Relaxed structures from a DFT study of interstitial As in BaTiO3 (P4mm)

They can include metastable forms and reference structures, such as a clean host or a free molecule. Learned potentials proposed many of the starting structures, and made any amorphous part.

A periodic cell (AsBa12O36Ti12, charge -1), relaxed in r2SCAN:
61
Lattice="-3.972 -7.944 -4.1134 3.972 -7.944 4.1134 -7.944 3.972 4.1134" pbc="T T T"
Ti -5.906 -6.014 -2.183
O -5.965 -7.911 -2.004
O -7.936 -5.97 -2.037
O -1.974 -8.036 -1.87
O -3.992 -5.935 -1.937
Ti -1.971 -5.801 -1.832
O -1.984 -3.818 -1.37
Ba -0.175 -11.895 -0.127
Ba -3.968 -7.946 -0.054
O -1.955 -9.959 0.033
Ba -7.731 -4.137 -0.021
Ba -0.191 -0.168 -0.04
O -1.955 -13.941 0.069
O -5.91 -6.032 0.138
O -1.999 -6.014 0.14
O -9.908 -5.892 0.057
Ba -4.054 -3.95 0.057
O -6.002 -2.016 0.132
O -2.097 -1.889 0.163
Ti -5.95 -9.889 1.75
O -3.909 -9.926 1.848
Ti -2.026 -9.969 1.903
Ti 1.93 -10.018 2.002
O -5.966 -8.023 2.032
Ti -5.923 -5.993 2.001
Ti -1.932 -5.986 2.003
Ti -9.928 -5.868 1.98
O 1.959 -4.047 2.043
Ti -2.032 -2.047 1.995
Ti -5.999 -1.944 2.025
O -1.988 -11.923 2.074
O -0.002 -9.971 2.071
O -1.946 -7.974 2.077
O 1.96 -7.971 2.08
O -7.936 -6.014 2.065
O -3.976 -6.004 2.121
O -0.044 -5.984 2.087
O -5.976 -4.058 2.129
O -2.007 -3.996 2.066
O -4.018 -2.014 2.122
O -0.011 -2.006 2.059
O -5.949 -0.03 2.099
O -7.954 -1.982 2.208
As -5.94 -10.238 4.038
Ba -3.782 -7.903 4.038
Ba 0.031 -4.014 4.045
O -1.995 -2.012 3.996
Ba -3.991 0.021 4.041
Ba -0.022 -7.958 4.092
Ba -7.92 -4.021 4.116
Ba -4.007 -4.035 4.075
O -6.013 -2.022 4.145
O -5.964 -6.043 4.239
O -1.952 -5.948 4.183
Ba -7.858 0.04 4.171
O -5.955 -8.682 4.853
Ti -5.91 -2.015 6.022
O -4.036 -2.011 5.963
Ti -1.976 -5.886 6.089
O -1.981 -3.993 6.093
O -3.948 -5.987 6.198

A periodic cell (AsBa12O36Ti12, charge +1), relaxed in r2SCAN:
61
Lattice="-3.972 -7.944 -4.1134 3.972 -7.944 4.1134 -7.944 3.972 4.1134" pbc="T T T"
As -3.274 -7.063 -2.337
Ti -6.066 -6.013 -2.221
O -1.968 -11.947 -2.028
O -3.937 -9.897 -2.031
O -5.979 -7.919 -2.001
O -4.26 -5.503 -1.976
O -1.92 -3.847 -1.965
Ba 0.008 -7.973 0.021
Ba -7.982 -3.967 -0.029
O -2.023 -9.952 0.136
O -5.933 -9.913 0.05
O -9.923 -5.965 0.057
O -5.985 -5.989 0.146
O -1.908 -5.883 0.113
Ba -3.997 -3.951 0.056
O -5.927 -1.981 0.094
O -1.99 -1.974 0.091
Ba -4.011 -7.99 0.271
Ti -5.994 -9.965 1.854
Ti -9.929 -5.974 1.927
Ti -5.853 -2.006 1.949
Ti -1.924 -1.964 1.934
Ti -2.021 -10.036 1.973
Ti -6.047 -5.969 1.972
O -2.153 -11.856 2.1
O -0.009 -9.983 2.059
O -1.962 -7.889 2.099
O -7.896 -6.084 2.098
O -3.913 -5.953 2.102
Ti -1.995 -5.971 2.074
O 0.035 -5.932 2.069
O -9.552 -4.183 2.139
O -5.947 -3.976 2.099
O -1.954 -3.925 2.1
O -3.941 -1.978 2.102
O -7.772 -1.927 2.134
O -5.882 0.025 2.05
O -4.029 -9.904 2.164
O -5.939 -8.013 2.158
Ti -9.553 -1.655 2.381
Ba -7.97 -8.001 4.048
Ba 0.005 -7.974 4.036
Ba -3.973 -3.978 4.011
Ba -3.956 -7.954 4.066
O -5.985 -5.996 4.146
O -1.939 -5.961 4.121
Ba 0.003 -3.97 4.062
Ba -3.965 0.006 4.065
O 1.961 -6.003 4.158
O -5.938 -1.958 4.177
Ba -7.848 0.105 4.163
O -6.195 -10.116 4.625
Ti -6.062 -5.951 5.964
O -3.925 -6.04 6.035
Ti -1.975 -6.021 6.005
Ti -6.005 -1.942 6.013
O -6.04 -4.002 6.077
O -1.969 -3.966 6.142
O -0.033 -5.934 6.177
O -3.959 -2.004 6.151
Ba -4.107 -4.154 7.649

A periodic cell (AsBa12O36Ti12, charge +3), relaxed in r2SCAN:
61
Lattice="-3.972 -7.944 -4.1134 3.972 -7.944 4.1134 -7.944 3.972 4.1134" pbc="T T T"
As -3.974 -7.929 -2.351
Ti -6.048 -5.874 -2.106
O -7.92 -6.019 -2.009
O -2.052 -3.999 -2.014
O -3.957 -9.748 -1.788
O -5.788 -7.936 -1.778
O -2.145 -7.936 -1.788
O -3.966 -6.119 -1.765
Ba -3.947 -11.89 -0.001
Ba -7.924 -7.931 -0.022
Ba -0.044 -7.94 -0.028
Ba -7.996 -3.97 -0.027
Ba -3.969 -4.001 0.014
O -5.94 -9.918 0.109
O -5.943 -2.004 0.123
O -1.931 -13.954 0.195
O -1.95 -9.973 0.201
O -9.98 -5.908 0.163
O -5.996 -5.925 0.184
O -1.941 -5.911 0.182
O -1.919 -1.932 0.172
Ba -3.928 -7.91 0.445
Ti -5.932 -9.899 1.907
Ti -5.966 -1.986 1.948
Ti -1.95 -9.946 2.014
Ti -9.847 -6.041 1.975
Ti -1.915 -5.956 2.008
Ti -5.965 -5.91 2
Ti -2.061 -2.067 1.996
Ti -9.847 -1.9 1.987
O 0.017 -9.982 2.135
O -5.965 -7.953 2.144
O -7.983 -5.925 2.124
O 0.026 -5.916 2.11
O -5.961 -3.949 2.138
O -1.924 -3.927 2.14
O 1.927 -3.943 2.088
O -7.97 -2.001 2.087
O -3.943 -1.96 2.106
O -5.935 -0.011 2.075
O -1.949 -11.95 2.161
O -3.959 -9.944 2.153
O -1.92 -7.944 2.161
O -3.965 -5.922 2.16
Ba -3.98 -3.977 3.984
Ba -7.972 -8.02 4.058
Ba -3.967 -7.962 4.09
Ba 0.07 -7.964 4.068
O -6.01 -1.924 4.14
Ba -7.957 0.07 4.059
O -6.035 -6.007 4.163
O -1.918 -5.99 4.154
O -6.035 -9.996 4.289
Ti -6.021 -1.955 5.941
O -3.97 -6.088 6.023
Ti -6.05 -6 5.962
Ti -1.957 -6.035 5.959
O -6.087 -3.972 6.023
O -1.875 -4.01 6.073
O -4.007 -1.884 6.058
Ba -3.989 -3.995 7.347

A periodic cell (AsBa12O36Ti12, charge +5), relaxed in r2SCAN:
61
Lattice="-3.972 -7.944 -4.1134 3.972 -7.944 4.1134 -7.944 3.972 4.1134" pbc="T T T"
Ti -6.11 -5.823 -2.164
O -2.03 -11.897 -2.025
O -3.963 -9.684 -1.976
O -5.707 -7.946 -1.97
As -3.965 -7.945 -1.994
O -2.225 -7.946 -1.952
O -3.968 -6.207 -1.952
O -7.928 -6.006 -2.019
O -2.043 -3.994 -2.018
Ba -3.977 -11.879 -0.007
Ba -0.022 -7.94 -0.02
Ba -7.971 -3.962 -0.046
Ba -3.982 -4.011 -0.012
O -1.963 -13.923 0.148
O -5.915 -9.892 0.092
O -5.943 -5.974 0.142
O -1.99 -5.968 0.146
O -9.947 -5.937 0.134
O -5.939 -2.006 0.118
O -1.959 -1.968 0.136
O -1.996 -9.918 0.155
Ba -3.954 -7.926 0.612
Ti -5.972 -9.938 1.931
Ti -9.781 -6.103 1.936
Ti -2.121 -2.128 1.944
Ti -5.959 -1.981 1.932
Ti -1.936 -9.935 1.991
Ti -1.897 -5.958 1.993
Ti -5.941 -5.887 1.987
Ti -9.792 -1.843 1.951
O -1.936 -11.944 2.121
O 0.01 -9.959 2.109
O -7.969 -5.911 2.103
O 0.018 -5.933 2.091
O -5.961 -3.953 2.109
O -1.916 -3.943 2.105
O -7.963 -2.019 2.09
O -3.948 -1.953 2.089
O -5.956 -0.008 2.078
O -3.958 -9.959 2.165
O -5.984 -7.952 2.161
O -1.93 -7.94 2.177
O -3.969 -5.916 2.169
Ba -3.984 -3.983 4.034
Ba -7.942 -7.982 4.052
Ba 0.02 -7.95 4.057
Ba -3.964 -7.932 4.123
Ba -7.935 0.035 4.051
Ba -3.94 -0.011 4.087
O -6.008 -5.97 4.19
O -1.945 -5.957 4.182
O -5.98 -1.955 4.175
O -6.002 -9.974 4.269
Ti -6.027 -5.951 5.99
Ti -2.013 -6.01 5.994
Ti -5.994 -1.992 5.978
O -3.979 -6 6.118
O -6.002 -3.973 6.112
O -1.966 -3.988 6.145
O -3.994 -1.969 6.132
Ba -3.994 -3.991 7.672

A periodic cell (AsBa12O36Ti12, atomic moments summing to 0.7 μB), relaxed in r2SCAN:
61
Lattice="-3.972 -7.944 -4.1134 3.972 -7.944 4.1134 -7.944 3.972 4.1134" pbc="T T T"
Ti -5.914 -6.023 -2.192
O -5.962 -7.915 -2.015
O -7.923 -5.97 -2.04
O -3.961 -5.955 -1.974
O -1.976 -8.038 -1.844
Ti -1.964 -5.823 -1.804
O -1.978 -3.828 -1.457
Ba -0.177 -11.852 -0.111
Ba -3.957 -7.939 -0.052
Ba -7.71 -4.157 -0.012
Ba -4.038 -3.958 0.048
Ba -0.227 -0.197 -0.042
O -1.952 -13.934 0.066
O -1.998 -9.952 0.092
O -5.911 -6.023 0.135
O -1.99 -5.994 0.144
O -9.91 -5.868 0.058
O -6 -2.013 0.122
O -2.083 -1.913 0.145
Ti -5.967 -9.849 1.693
Ti -2.024 -9.965 1.941
Ti 1.922 -10.004 1.994
O -3.973 -9.929 1.961
O -5.968 -8.013 2.017
Ti -5.924 -5.983 2.004
Ti -1.931 -5.986 2.031
Ti -9.935 -5.861 1.962
Ti -2.031 -2.058 1.978
Ti -5.983 -1.944 2.004
O -1.982 -11.921 2.082
O -0.015 -9.955 2.081
O -1.965 -7.961 2.093
O 1.966 -7.968 2.083
O -7.943 -6.006 2.075
O -3.978 -5.994 2.12
O -0.025 -5.981 2.087
O -5.976 -4.047 2.126
O -2.004 -3.991 2.072
O 1.971 -4.042 2.054
O -4.01 -2.012 2.111
O -0.008 -2.009 2.057
O -5.951 -0.039 2.092
O -7.966 -1.99 2.178
As -5.938 -10.333 4.035
Ba 0.026 -4.005 4.049
O -1.996 -1.998 3.985
Ba -4.015 0.033 4.039
Ba -0.019 -7.959 4.092
Ba -3.79 -7.87 4.062
Ba -7.919 -4.019 4.117
Ba -4.02 -4.023 4.082
O -5.965 -6.057 4.239
O -1.946 -5.952 4.164
O -5.988 -2.017 4.167
Ba -7.858 0.04 4.161
O -5.958 -8.788 4.785
Ti -5.922 -2.002 6.029
O -3.984 -2.012 6.05
Ti -1.985 -5.864 6.085
O -1.977 -4.002 6.056
O -3.936 -5.98 6.189

A periodic cell (AsBa12O36Ti12, charge +2, atomic moments summing to 0.9 μB), relaxed in r2SCAN:
61
Lattice="-3.972 -7.944 -4.1134 3.972 -7.944 4.1134 -7.944 3.972 4.1134" pbc="T T T"
Ti -6.115 -5.911 -2.175
O -3.64 -5.834 -2.211
O -3.982 -9.903 -2.072
O -1.984 -8.065 -1.953
O -5.909 -7.887 -2.019
O -7.937 -5.955 -2.036
O -1.915 -3.896 -1.744
Ti -1.739 -6.319 -1.574
Ba -0.574 -11.605 -0.29
Ba -4.055 -7.963 0.033
Ba -7.908 -3.975 -0.035
Ba -4 -3.96 0.006
Ba -0.002 -3.96 0.005
O -2.019 -13.859 0.089
O -5.985 -9.908 0.055
Ba 0.061 -8.062 0.091
O -5.915 -5.963 0.075
O -5.973 -2.002 0.122
O -2.009 -1.943 0.125
O -2.12 -9.782 0.181
O -1.977 -6.034 0.201
Ti -10.044 -5.963 1.791
Ti -6.056 -9.857 1.941
Ti -5.999 -5.925 1.939
Ti -2.099 -9.865 2.031
Ti 1.897 -9.915 1.986
O -7.978 -5.936 1.976
Ti -5.919 -1.938 1.98
Ti -2.015 -1.949 1.963
O -1.979 -11.927 2.098
O -7.996 -9.891 2.073
O -3.98 -9.908 2.111
O 0.012 -9.939 2.112
O -5.993 -7.975 2.113
O 1.974 -7.93 2.097
O -3.961 -5.976 2.114
O -0.005 -5.961 2.106
O -5.951 -4.034 2.119
O -1.989 -3.971 2.098
O -3.972 -1.982 2.097
O -5.972 -0.045 2.089
O -1.97 -7.944 2.189
Ti -2.006 -5.918 2.158
O -7.905 -2.073 2.162
O -5.929 -10.256 3.948
Ba -3.857 -7.873 4.064
Ba -0.013 -7.932 4.103
Ba 3.879 -7.91 4.062
O -1.982 -5.952 4.149
Ba -4.012 -3.961 4.079
Ba -0.086 -3.914 4.087
Ba -3.992 0.013 4.053
O -6.005 2.046 4.085
O -5.982 -2.021 4.185
O -5.996 -6.021 4.257
As -6.465 -8.861 4.943
Ti -6.019 -2.023 6.023
O -6.077 0.035 6.03
Ti -2.096 -5.857 6.107
O -2.002 -4.014 6.093
O -3.949 -5.941 6.18

A periodic cell (AsBa12O36Ti12, charge +4, atomic moments summing to 0.8 μB), relaxed in r2SCAN:
61
Lattice="-3.972 -7.944 -4.1134 3.972 -7.944 4.1134 -7.944 3.972 4.1134" pbc="T T T"
As -3.966 -7.935 -2.21
Ti -6.081 -5.848 -2.132
O -7.924 -6.014 -2.017
O -2.044 -3.996 -2.019
O -3.96 -9.715 -1.855
O -5.747 -7.94 -1.85
O -2.185 -7.941 -1.84
O -3.965 -6.162 -1.824
Ba -3.958 -11.881 -0.001
Ba -7.913 -7.938 -0.026
Ba -0.041 -7.939 -0.025
Ba -7.987 -3.967 -0.039
Ba -3.974 -4.006 0.005
O -5.932 -9.91 0.102
O -5.942 -2.005 0.119
O -1.943 -13.941 0.176
O -1.97 -9.95 0.185
O -9.967 -5.922 0.153
O -5.975 -5.947 0.166
O -1.961 -5.934 0.169
O -1.935 -1.948 0.157
Ba -3.939 -7.917 0.534
Ti -5.948 -9.91 1.916
Ti -5.961 -1.976 1.938
Ti -1.946 -9.943 2.006
Ti -9.812 -6.072 1.959
Ti -1.893 -5.959 2.004
Ti -5.945 -5.889 1.994
Ti -2.091 -2.098 1.972
Ti -9.819 -1.869 1.974
O -1.941 -11.948 2.144
O 0.016 -9.972 2.125
O -7.98 -5.919 2.115
O 0.024 -5.924 2.103
O -5.966 -3.95 2.125
O -1.917 -3.933 2.124
O 1.933 -3.949 2.086
O -7.967 -2.007 2.086
O -3.944 -1.955 2.096
O -5.946 -0.012 2.075
O -3.961 -9.956 2.158
O -5.978 -7.965 2.151
O -1.922 -7.942 2.167
O -3.976 -5.918 2.165
Ba -3.98 -3.979 4.006
Ba -7.961 -8.003 4.056
Ba 0.048 -7.956 4.063
Ba -3.963 -7.949 4.091
Ba -7.947 0.055 4.058
O -6.024 -5.992 4.173
O -1.931 -5.973 4.161
O -5.996 -1.937 4.152
O -6.024 -9.99 4.286
Ti -6.044 -5.975 5.972
Ti -1.987 -6.016 5.969
Ti -6 -1.972 5.953
O -3.971 -6.05 6.057
O -6.049 -3.974 6.051
O -1.923 -4.007 6.101
O -4.007 -1.927 6.085
Ba -3.999 -3.998 7.472

A periodic cell (AsBa12O36Ti12, charge +5), relaxed in r2SCAN:
61
Lattice="-3.972 -7.944 -4.1134 3.972 -7.944 4.1134 -7.944 3.972 4.1134" pbc="T T T"
O -3.93 -6.05 -2.544
Ti -6.052 -5.844 -2.266
O -2.074 -11.825 -2.018
O -7.873 -6.007 -1.99
O -1.985 -3.978 -1.988
O -3.791 -9.426 -1.751
O -5.458 -7.749 -1.763
As -3.625 -7.587 -1.775
O -2.645 -6.612 -0.592
Ba -7.863 -7.947 0.029
Ba -0.1 -7.904 -0.005
Ba -7.862 -3.987 -0.04
Ba -3.915 -4.046 0.028
Ba -0.025 -3.967 -0.023
Ba -3.955 -11.821 0.055
O -5.946 -9.934 0.18
O -1.923 -9.879 0.219
O -5.89 -5.893 0.234
O -5.866 -2.025 0.183
O -1.884 -1.922 0.28
Ba -4.124 -8.107 0.803
O -10.023 -3.938 1.581
Ti -9.747 -1.797 1.744
Ti -9.825 -6.044 1.895
Ti -1.928 -9.978 2.045
O 1.911 -7.917 2.026
Ti -5.98 -5.906 2.036
O -0.054 -5.906 1.975
Ti -5.907 -2.026 2.002
O -1.855 -11.967 2.112
O -5.945 -11.91 2.135
Ti -6.095 -10.056 2.073
O -7.962 -9.911 2.106
O -8.011 -5.84 2.089
O -1.867 -3.906 2.129
Ti -2.018 -2.058 2.096
O -7.946 -1.965 2.121
O -5.922 0.025 2.088
O -3.814 -10.059 2.249
O 0.071 -9.959 2.19
O -1.906 -7.882 2.232
O -6.078 -7.799 2.241
O -3.87 -5.875 2.206
O -5.929 -3.889 2.206
O -3.87 -1.897 2.17
Ti -1.96 -5.984 2.421
O -5.825 -9.797 4.048
Ba -7.985 -7.905 4.042
Ba 0.039 -8.008 4.144
O 1.855 -5.952 4.135
Ba -3.998 -3.945 4.132
O -5.983 1.886 4.119
Ba -3.898 -7.908 4.178
O -6.008 -5.923 4.221
O -1.88 -5.912 4.217
O -5.96 -1.91 4.223
Ti -6.04 -5.929 6.007
Ti -6.082 -1.994 6.038
O -3.926 -5.998 6.141
Ti -2.005 -6.066 6.257
Ba -4.087 -4.042 7.822

A periodic cell (AsBa12O36Ti12, charge +5), relaxed in r2SCAN:
61
Lattice="-3.972 -7.944 -4.1134 3.972 -7.944 4.1134 -7.944 3.972 4.1134" pbc="T T T"
As -3.674 -7.632 -2.267
O -3.853 -9.472 -2.213
O -5.507 -7.824 -2.194
Ti -6.07 -5.84 -2.192
O -2.016 -11.859 -2.07
Ti -1.816 -5.79 -1.762
O -2.119 -7.946 -1.536
O -3.985 -6.069 -1.546
O -5.898 -9.852 -0.025
Ba -0.003 -7.956 -0.001
Ba -8.012 -3.946 -0.03
Ba -4.006 -3.944 0.032
O -1.997 -2.007 0.01
O -1.937 -13.86 0.108
O -9.862 -5.892 0.113
O -1.864 -5.807 0.103
O -5.94 -1.964 0.102
O -2.019 -10.011 0.176
O -6.04 -5.983 0.187
Ba -4.014 -7.939 0.498
O -10.621 -2.674 0.648
Ti -6.025 -9.954 1.768
Ti -9.787 -6.048 1.94
Ti -2.029 -2.023 1.858
Ti -5.923 -1.906 1.919
Ti -2.019 -9.994 1.974
Ti -5.986 -5.842 1.989
O -7.971 -1.976 2.019
O -3.893 -1.881 2.049
O -5.917 0.002 2.04
O -3.924 1.93 2.038
O 0 -9.979 2.052
O -1.929 -7.88 2.095
Ti -1.93 -5.982 2.066
O -7.957 -5.912 2.145
O -3.919 -5.891 2.104
O 0.034 -5.894 2.072
O -5.951 -3.946 2.089
O -1.854 -3.833 2.07
O -1.944 -11.933 2.159
O -3.991 -9.992 2.17
O -5.988 -8.094 2.2
Ba -7.946 -8.047 4.035
Ba 0.034 -7.934 4.011
Ba -3.977 -3.956 3.964
Ba -3.973 -7.945 4.063
O -6 -6.002 4.128
O -1.915 -5.943 4.084
Ba 0.022 -3.937 4.055
O -5.991 -1.918 4.117
Ba -3.946 0.036 4.051
Ba -7.857 0.122 4.068
Ti -6.115 -6.007 5.932
Ti -1.992 -5.971 5.938
Ti -6.016 -1.978 5.926
O -3.904 -6.089 5.987
O -6.084 -3.969 5.994
O -5.997 -7.984 6.106
O -1.96 -4.008 6.085
O -3.994 -1.999 6.055
Ba -4.165 -4.173 7.472

A periodic cell (AsBa12O36Ti12, charge +1), relaxed in r2SCAN:
61
Lattice="-3.972 -7.944 -4.1134 3.972 -7.944 4.1134 -7.944 3.972 4.1134" pbc="T T T"
Ti -6.076 -5.903 -2.19
O -3.722 -5.934 -2.191
O -3.974 -9.879 -2.07
O -5.929 -7.878 -2.015
O -7.922 -5.946 -2.044
O -1.939 -8.036 -1.931
O -1.945 -3.823 -1.683
Ti -1.7 -6.285 -1.53
Ba -0.451 -11.585 -0.244
O -5.98 -9.898 0.004
Ba -4.052 -7.942 0.017
O -9.969 -5.875 -0.021
Ba -7.898 -3.97 -0.037
Ba -3.998 -3.954 -0.003
Ba -0.002 -3.932 0.019
O -1.999 -13.839 0.074
Ba 0.086 -8.045 0.124
O -5.908 -5.947 0.077
O -5.989 -1.988 0.131
O -2.113 -9.785 0.18
O -2.033 -1.924 0.152
O -2.029 -5.958 0.253
Ti -10.021 -5.944 1.809
Ti -6.062 -9.846 1.9
Ti -5.976 -5.907 1.948
Ti 1.887 -9.991 2.006
Ti -2.103 -9.853 2.028
O -7.969 -5.925 1.973
O 1.887 -3.902 1.955
Ti -2.02 -1.954 1.995
Ti -5.913 -1.925 1.991
O -1.978 -11.915 2.099
O -3.991 -9.899 2.099
O -0.016 -9.909 2.124
O -5.987 -7.972 2.08
O 1.963 -7.895 2.097
O -3.989 -5.974 2.145
O -0.013 -5.937 2.118
O -5.95 -4.019 2.121
O -1.993 -3.951 2.132
O -3.98 -1.979 2.109
O -5.966 -0.037 2.098
O -1.987 -7.934 2.183
Ti -2.002 -5.918 2.164
O -7.867 -2.069 2.228
O -6.028 -10.485 3.737
Ba -3.991 0.037 4.046
Ba 3.817 -7.961 4.05
Ba -3.898 -7.868 4.101
Ba -0.012 -7.927 4.108
O -1.991 -5.996 4.144
Ba -4.027 -3.965 4.086
Ba -0.054 -3.917 4.081
O -6.015 -6.024 4.242
O -5.981 -1.994 4.197
As -6.422 -9.167 4.883
O -1.991 -4.047 5.959
Ti -5.998 -2.013 6.042
Ti -2.082 -5.854 6.087
O -4.028 -1.927 6.134
O -3.953 -5.935 6.178

A periodic cell (AsBa12O36Ti12, charge +1), relaxed in r2SCAN:
61
Lattice="-3.972 -7.944 -4.1134 3.972 -7.944 4.1134 -7.944 3.972 4.1134" pbc="T T T"
Ti -5.819 -5.872 -2.121
O -3.896 -9.876 -2.028
O -5.891 -7.91 -2.026
O -7.935 -5.956 -2.022
O -3.928 -5.96 -2.04
O -1.999 -4.116 -1.933
Ba -0.121 -7.88 -0.101
Ba -3.85 -11.879 -0.019
O -5.775 -9.841 0.006
Ba -7.878 -7.898 -0.033
Ba -3.889 -7.891 0
O -5.908 -5.958 0.027
O -9.945 -5.934 0.026
Ba -7.872 -3.947 -0.04
O -1.92 -9.911 0.134
O -1.926 -5.98 0.096
Ba -4.016 -4.052 0.12
O -1.939 -13.784 0.15
O -5.936 -1.977 0.155
O -1.915 -1.965 0.218
O -5.895 -7.997 1.942
Ti -9.831 -5.963 1.89
Ti -9.845 -2.05 1.914
Ti -1.987 -9.887 1.986
Ti -5.896 -9.815 2.027
O -7.943 -5.924 2.004
Ti -5.868 -5.894 1.957
Ti -1.885 -5.916 1.951
O -1.839 -3.98 2.016
Ti -5.864 -1.928 1.996
O -5.923 -11.932 2.064
O -1.96 -11.905 2.144
O -7.849 -9.88 2.051
O -3.92 -9.928 2.118
O -1.915 -7.952 2.118
O -9.884 -7.878 2.082
O -3.896 -5.935 2.05
O 0.055 -5.913 2.068
O -9.905 -3.964 2.058
O -5.911 -3.99 2.112
O -7.943 -1.999 2.095
O -3.951 -1.899 2.081
Ti -1.783 -1.822 2.106
O -6.004 0.039 2.115
O -0.05 -10.009 2.261
O 2.008 -7.706 2.457
Ti 1.744 -10.31 2.572
O -5.915 -6.363 3.798
Ba -3.49 -3.723 3.884
Ba -7.876 -11.862 4.061
O -5.902 -9.902 4.146
Ba -7.936 -7.924 4.075
Ba -3.867 -7.924 4.101
Ba 0.02 -7.875 4.148
Ba -7.847 -0.037 4.134
O -1.924 -5.931 4.207
O -5.9 -1.991 4.214
As -5.594 -4.974 5.011
O -4.28 -5.849 6.026
Ti -1.817 -5.883 6.072
Ti -5.897 -1.947 6.073

A periodic cell (AsBa26O78Ti26, charge -1), relaxed in r2SCAN:
131
Lattice="11.9159 3.972 0 0 11.9159 -4.1134 3.972 0 12.3402" pbc="T T T"
Ti 9.911 9.942 -2.17
Ti 5.972 9.905 -2.106
Ti 1.977 10.032 -2.114
Ti 9.891 13.871 -2.097
O 1.994 7.882 -2
O 5.969 7.925 -1.996
O 3.999 9.901 -1.999
O 7.956 9.927 -1.989
O 11.913 9.915 -2.026
O 5.963 11.898 -1.992
O 9.923 11.902 -1.985
O 7.945 13.897 -1.972
O 11.908 13.876 -2
O 1.992 11.838 -1.824
As 1.979 1.677 -0.073
Ba 4.148 4.037 -0.097
Ba 11.761 8.006 -0.107
Ba 7.939 3.968 -0.03
Ba 3.97 7.917 -0.016
Ba 7.956 7.919 -0.024
Ba 3.994 11.903 0.015
Ba 7.938 11.909 -0.017
Ba 11.94 11.891 -0.022
O 5.94 1.986 0.146
O 9.961 5.948 0.115
O 6.001 5.977 0.122
O 2.002 9.877 0.117
O 5.976 9.896 0.095
O 9.912 9.946 0.109
O 9.943 13.89 0.092
O 1.999 5.912 0.178
O 1.993 3.233 0.761
Ti 5.928 2.003 2.015
Ti 2.002 5.917 2.027
Ti 5.979 5.973 1.979
Ti 9.962 5.954 1.977
Ti 1.988 9.884 1.958
Ti 5.968 9.92 1.954
Ti 9.939 9.921 1.958
Ti 9.939 13.882 1.956
O 5.986 3.983 2.114
O 9.93 3.972 2.119
O 4.016 5.976 2.121
O 7.964 5.966 2.117
O 2 7.959 2.136
O 5.983 7.951 2.111
O 9.923 7.959 2.099
O 3.996 9.918 2.098
O 7.952 9.93 2.103
O 11.902 9.94 2.112
O 5.971 11.9 2.061
O 9.937 11.921 2.093
O 7.973 13.902 2.065
O 11.934 13.898 2.076
O 3.982 2.016 2.227
O 11.904 5.992 2.222
Ti 1.996 2.146 2.312
O 2.001 4.179 2.743
Ba 3.973 11.887 4.048
Ba 7.955 11.897 4.045
Ba 7.95 3.982 4.093
Ba 11.905 3.959 4.122
Ba 4.001 7.963 4.103
Ba 7.948 7.957 4.093
Ba 11.914 11.912 4.075
O 9.998 13.894 4.131
O 5.977 1.989 4.2
Ba 4.06 4.027 4.193
O 5.987 5.994 4.237
O 9.91 5.969 4.234
Ba 11.857 7.982 4.184
O 5.974 9.921 4.215
O 9.927 9.94 4.223
O 13.905 13.887 4.206
O 1.975 1.964 4.272
O 13.914 10.109 4.317
Ti 9.9 13.904 5.984
Ti 13.855 13.87 6.042
Ti 5.983 1.997 6.084
Ti 5.984 6.016 6.094
Ti 9.939 5.96 6.075
Ti 9.938 9.928 6.066
Ti 5.95 10.001 6.075
Ti 13.908 9.964 6.107
O 5.964 11.911 6.106
O 3.959 1.995 6.198
O 5.986 3.989 6.21
O 9.934 3.979 6.204
O 13.906 3.97 6.221
O 3.993 5.996 6.245
O 7.955 5.982 6.228
O 11.898 5.968 6.211
Ti 13.916 5.952 6.153
O 5.979 7.954 6.239
O 9.925 7.963 6.232
O 13.904 7.974 6.22
O 3.979 9.932 6.213
O 7.967 9.939 6.226
O 11.912 9.954 6.238
O 9.955 11.925 6.198
O 11.942 13.902 6.194
O 13.908 11.963 6.283
O 5.968 1.958 8.096
Ba 7.972 4.01 8.141
Ba 3.963 4.021 8.154
Ba 11.919 3.963 8.177
O 13.84 5.956 8.237
Ba 3.989 7.975 8.217
Ba 7.941 7.969 8.211
Ba 11.921 7.96 8.195
Ba 8.153 11.776 8.222
Ba 11.901 11.94 8.212
Ba 15.673 15.722 8.208
O 5.971 5.974 8.323
O 9.935 5.978 8.308
O 13.895 9.968 8.334
O 9.984 9.885 8.37
O 5.964 9.998 8.351
O 13.838 13.863 8.383
Ti 5.968 2.071 9.97
O 3.893 2.009 10.067
O 8.027 2.013 10.076
Ti 13.94 5.944 10.113
Ti 9.981 5.971 10.148
O 5.96 3.923 10.22
Ti 5.978 6.012 10.171
O 9.98 3.966 10.272
O 13.879 3.986 10.298
O 7.951 5.938 10.316
O 11.895 5.958 10.301
O 13.856 7.943 10.276
